Relaxed structures: SnGeSTe

In SnGeSTe, a fraction x of the S atoms was replaced by Se. Every composition used one cell of 16 atoms with 4 of these sites, and the atoms and the lattice relaxed.

SnGeSTe (Pm), relaxed in rev-vdW-DF2 (VASP):
{"group": "Pm", "cell": {"a": 4.581, "b": 4.083, "c": 11.295, "beta": 91.03}, "sites": [["Ge", "1b", 0.1381, 0.5, 0.8679], ["Ge", "1b", 0.4001, 0.5, 0.3913], ["S", "1a", 0.4701, 0, 0.8541], ["S", "1b", 0.0031, 0.5, 0.6616], ["Sn", "1a", 0.6198, 0, 0.6256], ["Sn", "1a", 0.9082, 0, 0.089], ["Te", "1a", 0.9925, 0, 0.362], ["Te", "1b", 0.4681, 0.5, 0.1485]]}

Sn4Ge4SeS3Te4 (Cm), relaxed in rev-vdW-DF2 (VASP):
{"group": "Cm", "cell": {"a": 9.198, "b": 8.207, "c": 12.179, "beta": 111.45}, "sites": [["Ge", "2a", 0.2534, 0.5, 0.6097], ["Ge", "2a", 0.2548, 0, 0.6123], ["Ge", "2a", 0.3849, 0, 0.1317], ["Ge", "2a", 0.3875, 0.5, 0.1249], ["S", "2a", 0.4177, 0, 0.3376], ["S", "4b", 0.0584, 0.252, 0.1448], ["Se", "2a", 0.4282, 0.5, 0.3433], ["Sn", "4b", 0.1601, 0.2504, 0.9097], ["Sn", "4b", 0.2409, 0.243, 0.3734], ["Te", "2a", 0.4112, 0, 0.8538], ["Te", "2a", 0.4124, 0.5, 0.852], ["Te", "4b", 0.0656, 0.2506, 0.6395]]}

Sn2Ge2SeSTe2 (Pm), relaxed in r2SCAN+rVV10 (VASP):
{"group": "Pm", "cell": {"a": 4.714, "b": 4.066, "c": 11.334, "beta": 90.28}, "sites": [["Ge", "1b", 0.1493, 0.5, 0.876], ["Ge", "1b", 0.3941, 0.5, 0.3828], ["S", "1a", 0.4615, 0, 0.8532], ["Se", "1b", 0.9953, 0.5, 0.6617], ["Sn", "1a", 0.6012, 0, 0.6287], ["Sn", "1a", 0.912, 0, 0.095], ["Te", "1a", 0.0039, 0, 0.3589], ["Te", "1b", 0.4828, 0.5, 0.1436]]}

Sn2Ge2SeSTe2 (Pm), relaxed in rev-vdW-DF2 (VASP):
{"group": "Pm", "cell": {"a": 4.612, "b": 4.123, "c": 11.376, "beta": 90.41}, "sites": [["Ge", "1b", 0.1501, 0.5, 0.8751], ["Ge", "1b", 0.3938, 0.5, 0.3873], ["S", "1a", 0.4746, 0, 0.8564], ["Se", "1b", 0.0089, 0.5, 0.6571], ["Sn", "1a", 0.5961, 0, 0.6274], ["Sn", "1a", 0.9128, 0, 0.0913], ["Te", "1a", 0.9904, 0, 0.3593], ["Te", "1b", 0.4734, 0.5, 0.1461]]}

Sn4Ge4Se3STe4 (Cm), relaxed in rev-vdW-DF2 (VASP):
{"group": "Cm", "cell": {"a": 9.186, "b": 8.3, "c": 12.322, "beta": 111.39}, "sites": [["Ge", "4b", 0.0057, 0.2503, 0.6138], ["Ge", "4b", 0.1309, 0.2389, 0.1274], ["S", "2a", 0.3072, 0, 0.1452], ["Se", "2a", 0.3137, 0.5, 0.1396], ["Se", "4b", 0.1774, 0.2502, 0.3446], ["Sn", "2a", 0.4089, 0.5, 0.9017], ["Sn", "2a", 0.4116, 0, 0.9071], ["Sn", "2a", 0.4854, 0, 0.3738], ["Sn", "2a", 0.4893, 0.5, 0.3788], ["Te", "2a", 0.3139, 0.5, 0.6363], ["Te", "2a", 0.3167, 0, 0.6411], ["Te", "4b", 0.1628, 0.2499, 0.8524]]}

SnGeSeTe (Pm), relaxed in r2SCAN+rVV10 (VASP):
{"group": "Pm", "cell": {"a": 4.695, "b": 4.11, "c": 11.511, "beta": 90.55}, "sites": [["Ge", "1b", 0.1251, 0.5, 0.8715], ["Ge", "1b", 0.397, 0.5, 0.3823], ["Se", "1a", 0.4724, 0, 0.8558], ["Se", "1b", 0.0007, 0.5, 0.6578], ["Sn", "1a", 0.6096, 0, 0.6214], ["Sn", "1a", 0.9102, 0, 0.1019], ["Te", "1a", 0.0053, 0, 0.3619], ["Te", "1b", 0.4796, 0.5, 0.1474]]}

SnGeSeTe (Pm), relaxed in rev-vdW-DF2 (VASP):
{"group": "Pm", "cell": {"a": 4.585, "b": 4.171, "c": 11.555, "beta": 90.57}, "sites": [["Ge", "1b", 0.1209, 0.5, 0.8706], ["Ge", "1b", 0.3998, 0.5, 0.3856], ["Se", "1a", 0.4838, 0, 0.8594], ["Se", "1b", 0.0121, 0.5, 0.654], ["Sn", "1a", 0.602, 0, 0.6203], ["Sn", "1a", 0.916, 0, 0.0985], ["Te", "1a", 0.9933, 0, 0.3627], ["Te", "1b", 0.4723, 0.5, 0.149]]}
